Relaxed structures: IrPtP2F2

In IrPtP2F2 at 1.5 GPa, every Ir atom was replaced by Nb, Ru or Rh. Each began in the structure of IrPtP2F2, and the atoms and the lattice relaxed at 1.5 GPa within its symmetry.

IrPtP2F2 (P3m1), at 1.5 GPa, relaxed in rev-vdW-DF2 (VASP):
{"group": "P3m1", "cell": {"a": 3.383, "c": 9.667}, "sites": [["F", "1a", 0, 0, 0.37], ["F", "1b", "1/3", "2/3", 0.8678], ["Ir", "1a", 0, 0, 0.0083], ["P", "1c", "2/3", "1/3", 0.1186], ["P", "1c", "2/3", "1/3", 0.6322], ["Pt", "1b", "1/3", "2/3", 0.5031]]}

NbPtP2F2 (P3m1), at 1.5 GPa, relaxed in rev-vdW-DF2 (VASP):
{"group": "P3m1", "cell": {"a": 3.261, "c": 10.604}, "sites": [["F", "1a", 0, 0, 0.3731], ["F", "1b", "1/3", "2/3", 0.8712], ["Nb", "1a", 0, 0, 0.9919], ["P", "1c", "2/3", "1/3", 0.1399], ["P", "1c", "2/3", "1/3", 0.6236], ["Pt", "1b", "1/3", "2/3", 0.5003]]}

RuPtP2F2 (P3m1), at 1.5 GPa, relaxed in rev-vdW-DF2 (VASP):
{"group": "P3m1", "cell": {"a": 3.408, "c": 9.553}, "sites": [["F", "1a", 0, 0, 0.3697], ["F", "1b", "1/3", "2/3", 0.8735], ["P", "1c", "2/3", "1/3", 0.1062], ["P", "1c", "2/3", "1/3", 0.6338], ["Pt", "1b", "1/3", "2/3", 0.5041], ["Ru", "1a", 0, 0, 0.0127]]}

RhPtP2F2 (P3m1), at 1.5 GPa, relaxed in rev-vdW-DF2 (VASP):
{"group": "P3m1", "cell": {"a": 3.343, "c": 9.69}, "sites": [["F", "1a", 0, 0, 0.3662], ["F", "1b", "1/3", "2/3", 0.8696], ["P", "1c", "2/3", "1/3", 0.1179], ["P", "1c", "2/3", "1/3", 0.6355], ["Pt", "1b", "1/3", "2/3", 0.5041], ["Rh", "1a", 0, 0, 0.0067]]}
